Relaxed structures: HfO2

In HfO2, one Hf atom in 8 was replaced by Rh or Ce. All runs used one cell of 24 atoms, in which the atoms and the lattice relaxed.

Rh substituting for Hf in HfO2 (P42/nmc), 1 in 8, spin-polarized, relaxed in HSE06 (VASP):
{"group": "Imm2", "cell": {"a": 6.94, "b": 7.275, "c": 10.41}, "sites": [["Hf", "2a", 0, 0, 0.2676], ["Hf", "2b", 0, 0.5, 0.2422], ["Hf", "2b", 0, 0.5, 0.7362], ["Hf", "8e", 0.2491, 0.2489, 0.4991], ["O", "4c", 0.2196, 0, 0.6594], ["O", "4c", 0.2283, 0, 0.1517], ["O", "4c", 0.2336, 0, 0.9038], ["O", "4c", 0.2444, 0, 0.4061], ["O", "4d", 0, 0.2551, 0.8429], ["O", "4d", 0, 0.2555, 0.347], ["O", "4d", 0, 0.2893, 0.0943], ["O", "4d", 0, 0.2949, 0.5886], ["Rh", "2a", 0, 0, 0.7822]]}

Rh substituting for Hf in HfO2 (P42/nmc), 1 in 8, spin-polarized, relaxed in PBEsol (VASP):
{"group": "Imm2", "cell": {"a": 6.919, "b": 7.294, "c": 10.285}, "sites": [["Hf", "2a", 0, 0, 0.2647], ["Hf", "2b", 0, 0.5, 0.2456], ["Hf", "2b", 0, 0.5, 0.7393], ["Hf", "8e", 0.2491, 0.2487, 0.4991], ["O", "4c", 0.219, 0, 0.6548], ["O", "4c", 0.2275, 0, 0.1467], ["O", "4c", 0.2434, 0, 0.8989], ["O", "4c", 0.2453, 0.5, 0.9019], ["O", "4d", 0, 0.2504, 0.35], ["O", "4d", 0, 0.2521, 0.8458], ["O", "4d", 0, 0.2887, 0.0982], ["O", "4d", 0, 0.2942, 0.592], ["Rh", "2a", 0, 0, 0.7795]]}

Rh substituting for Hf in HfO2 (P42/nmc), 1 in 8, spin-polarized, relaxed in r2SCAN (VASP):
{"group": "Imm2", "cell": {"a": 6.954, "b": 7.288, "c": 10.42}, "sites": [["Hf", "2a", 0, 0, 0.2633], ["Hf", "2a", 0, 0, 0.7564], ["Hf", "2b", 0, 0.5, 0.7334], ["Hf", "8e", 0.2491, 0.2514, 0.5008], ["O", "4c", 0.2207, 0.5, 0.3416], ["O", "4c", 0.2287, 0.5, 0.8485], ["O", "4c", 0.237, 0.5, 0.0964], ["O", "4c", 0.2453, 0.5, 0.5939], ["O", "4d", 0, 0.2061, 0.4111], ["O", "4d", 0, 0.2115, 0.9053], ["O", "4d", 0, 0.244, 0.1564], ["O", "4d", 0, 0.2454, 0.6532], ["Rh", "2b", 0, 0.5, 0.2187]]}

Ce substituting for Hf in HfO2 (P42/nmc), 1 in 8, relaxed in HSE06 (VASP):
{"group": "I-4m2", "cell": {"a": 7.184, "c": 10.372}, "sites": [["Ce", "2a", 0, 0, 0], ["Hf", "2b", 0, 0, 0.5], ["Hf", "4f", 0, 0.5, 0.5044], ["Hf", "8h", 0.2475, 0.2525, 0.25], ["O", "8i", 0, 0.2288, 0.3491], ["O", "8i", 0, 0.2481, 0.8491], ["O", "8i", 0, 0.2563, 0.5987], ["O", "8i", 0, 0.2689, 0.1089]]}

Ce substituting for Hf in HfO2 (P42/nmc), 1 in 8, relaxed in PBEsol (VASP):
{"group": "I-4m2", "cell": {"a": 7.179, "c": 10.322}, "sites": [["Ce", "2a", 0, 0, 0], ["Hf", "2b", 0, 0, 0.5], ["Hf", "4f", 0, 0.5, 0.5045], ["Hf", "8h", 0.2474, 0.2526, 0.25], ["O", "8i", 0, 0.2276, 0.3515], ["O", "8i", 0, 0.2477, 0.8509], ["O", "8i", 0, 0.2571, 0.6011], ["O", "8i", 0, 0.2705, 0.1116]]}

Ce substituting for Hf in HfO2 (P42/nmc), 1 in 8, relaxed in r2SCAN (VASP):
{"group": "I-4m2", "cell": {"a": 7.2, "c": 10.413}, "sites": [["Ce", "2a", 0, 0, 0], ["Hf", "2b", 0, 0, 0.5], ["Hf", "4f", 0, 0.5, 0.5048], ["Hf", "8h", 0.2472, 0.2528, 0.25], ["O", "8i", 0, 0.2274, 0.3481], ["O", "8i", 0, 0.2488, 0.8481], ["O", "8i", 0, 0.2562, 0.5976], ["O", "8i", 0, 0.2705, 0.1089]]}
